Relaxed structures: MoPd2

Superlattices of MoPd2 and MoPt2 were built with (110) interfaces. Each has n planes of Pd and then n of Pt, and n was varied. Indices refer to the conventional cell of the ordered crystal (I4/mmm). On the cubic axes of the simpler crystal in which Mo and Pd aren't told apart, (110) is of the type {100}. Each stands free: its atoms and lattice relaxed, so the two kinds of layer share one in-plane lattice. The two pure crystals are given unstrained, in the same structure.

MoPd2 (I4/mmm), relaxed in r2SCAN (our DFT code):
{"group": "I4/mmm", "cell": {"a": 2.742, "c": 11.916}, "sites": [["Mo", "2a", 0, 0, 0], ["Pd", "4e", 0, 0, 0.3374]]}

MoPd2 (I4/mmm), relaxed in SG4 (VASP):
{"group": "I4/mmm", "cell": {"a": 2.726, "c": 11.792}, "sites": [["Mo", "2a", 0, 0, 0], ["Pd", "4e", 0, 0, 0.337]]}

MoPd2 (I4/mmm), relaxed in r2SCAN+SOC (our DFT code):
{"group": "I4/mmm", "cell": {"a": 2.743, "c": 11.908}, "sites": [["Mo", "2a", 0, 0, 0], ["Pd", "4e", 0, 0, 0.3374]]}

MoPd2 (I4/mmm), relaxed in HSE03 (our DFT code):
{"group": "I4/mmm", "cell": {"a": 2.728, "c": 11.949}, "sites": [["Mo", "2a", 0, 0, 0], ["Pd", "4e", 0, 0, 0.3376]]}

MoPd2 (I4/mmm), relaxed in HSE06 (our DFT code):
{"group": "I4/mmm", "cell": {"a": 2.725, "c": 11.946}, "sites": [["Mo", "2a", 0, 0, 0], ["Pd", "4e", 0, 0, 0.3376]]}

MoPd2 (I4/mmm), relaxed in optB88-vdW (SIESTA):
{"group": "I4/mmm", "cell": {"a": 2.765, "c": 11.983}, "sites": [["Mo", "2a", 0, 0, 0], ["Pd", "4e", 0, 0, 0.3376]]}

MoPdPt (Cmmm), 1 + 1 superlattice, relaxed in r2SCAN (our DFT code):
{"group": "Cmmm", "cell": {"a": 3.89, "b": 11.929, "c": 3.897}, "sites": [["Mo", "2a", 0, 0, 0], ["Mo", "2c", 0, 0.5, 0.5], ["Pd", "4j", 0, 0.1629, 0.5], ["Pt", "4i", 0, 0.3401, 0]]}

MoPdPt (Cmmm), 1 + 1 superlattice, relaxed in PBEsol (our DFT code):
{"group": "Cmmm", "cell": {"a": 3.87, "b": 11.831, "c": 3.876}, "sites": [["Mo", "2a", 0, 0, 0], ["Mo", "2c", 0, 0.5, 0.5], ["Pd", "4j", 0, 0.1627, 0.5], ["Pt", "4i", 0, 0.3397, 0]]}

MoPdPt (Cmmm), 1 + 1 superlattice, relaxed in SG4 (VASP):
{"group": "Cmmm", "cell": {"a": 3.867, "b": 11.823, "c": 3.873}, "sites": [["Mo", "2a", 0, 0, 0], ["Mo", "2c", 0, 0.5, 0.5], ["Pd", "4j", 0, 0.163, 0.5], ["Pt", "4i", 0, 0.3395, 0]]}

MoPdPt (Cmmm), 1 + 1 superlattice, relaxed in r2SCAN+SOC (our DFT code):
{"group": "Cmmm", "cell": {"a": 3.888, "b": 11.93, "c": 3.896}, "sites": [["Mo", "2a", 0, 0, 0], ["Mo", "2c", 0, 0.5, 0.5], ["Pd", "4j", 0, 0.1631, 0.5], ["Pt", "4i", 0, 0.3401, 0]]}

MoPdPt (Cmmm), 1 + 1 superlattice, relaxed in HSE03 (our DFT code):
{"group": "Cmmm", "cell": {"a": 3.871, "b": 11.925, "c": 3.878}, "sites": [["Mo", "2a", 0, 0, 0], ["Mo", "2c", 0, 0.5, 0.5], ["Pd", "4j", 0, 0.1627, 0.5], ["Pt", "4i", 0, 0.3404, 0]]}

MoPdPt (Cmmm), 1 + 1 superlattice, relaxed in HSE06 (our DFT code):
{"group": "Cmmm", "cell": {"a": 3.866, "b": 11.923, "c": 3.874}, "sites": [["Mo", "2a", 0, 0, 0], ["Mo", "2c", 0, 0.5, 0.5], ["Pd", "4j", 0, 0.1628, 0.5], ["Pt", "4i", 0, 0.3404, 0]]}

MoPdPt (Cmmm), 1 + 1 superlattice, relaxed in optB88-vdW (SIESTA):
{"group": "Cmmm", "cell": {"a": 3.933, "b": 11.971, "c": 3.935}, "sites": [["Mo", "2a", 0, 0, 0], ["Mo", "2c", 0, 0.5, 0.5], ["Pd", "4j", 0, 0.1626, 0.5], ["Pt", "4i", 0, 0.3406, 0]]}

MoPdPt (Cmme), 2 + 2 superlattice, relaxed in r2SCAN (our DFT code):
{"group": "Cmme", "cell": {"a": 3.897, "b": 11.924, "c": 7.786}, "sites": [["Mo", "4g", 0, 0.25, 0.1253], ["Mo", "4g", 0, 0.25, 0.6257], ["Pd", "8m", 0, 0.0874, 0.8752], ["Pt", "8m", 0, 0.0901, 0.3747]]}

MoPdPt (Cmme), 2 + 2 superlattice, relaxed in PBEsol (our DFT code):
{"group": "Cmme", "cell": {"a": 3.875, "b": 11.832, "c": 7.741}, "sites": [["Mo", "4g", 0, 0.25, 0.1248], ["Mo", "4g", 0, 0.25, 0.6256], ["Pd", "8m", 0, 0.0873, 0.8751], ["Pt", "8m", 0, 0.0897, 0.3747]]}

MoPdPt (Cmme), 2 + 2 superlattice, relaxed in SG4 (VASP):
{"group": "Cmme", "cell": {"a": 3.873, "b": 11.825, "c": 7.735}, "sites": [["Mo", "4g", 0, 0.25, 0.1249], ["Mo", "4g", 0, 0.25, 0.6257], ["Pd", "8m", 0, 0.0871, 0.875], ["Pt", "8m", 0, 0.0895, 0.3748]]}

MoPt2 (I4/mmm), relaxed in r2SCAN (our DFT code):
{"group": "I4/mmm", "cell": {"a": 2.76, "c": 11.983}, "sites": [["Mo", "2a", 0, 0, 0], ["Pt", "4e", 0, 0, 0.3403]]}

MoPt2 (I4/mmm), relaxed in PBEsol (our DFT code):
{"group": "I4/mmm", "cell": {"a": 2.746, "c": 11.896}, "sites": [["Mo", "2a", 0, 0, 0], ["Pt", "4e", 0, 0, 0.34]]}

MoPt2 (I4/mmm), relaxed in SG4 (VASP):
{"group": "I4/mmm", "cell": {"a": 2.744, "c": 11.884}, "sites": [["Mo", "2a", 0, 0, 0], ["Pt", "4e", 0, 0, 0.3397]]}

MoPt2 (I4/mmm), relaxed in r2SCAN+SOC (our DFT code):
{"group": "I4/mmm", "cell": {"a": 2.759, "c": 11.98}, "sites": [["Mo", "2a", 0, 0, 0], ["Pt", "4e", 0, 0, 0.3402]]}

MoPt2 (I4/mmm), relaxed in HSE03 (our DFT code):
{"group": "I4/mmm", "cell": {"a": 2.734, "c": 12.055}, "sites": [["Mo", "2a", 0, 0, 0], ["Pt", "4e", 0, 0, 0.3401]]}

MoPt2 (I4/mmm), relaxed in HSE06 (our DFT code):
{"group": "I4/mmm", "cell": {"a": 2.731, "c": 12.054}, "sites": [["Mo", "2a", 0, 0, 0], ["Pt", "4e", 0, 0, 0.34]]}

MoPt2 (I4/mmm), relaxed in optB88-vdW (SIESTA):
{"group": "I4/mmm", "cell": {"a": 2.79, "c": 12.035}, "sites": [["Mo", "2a", 0, 0, 0], ["Pt", "4e", 0, 0, 0.3407]]}
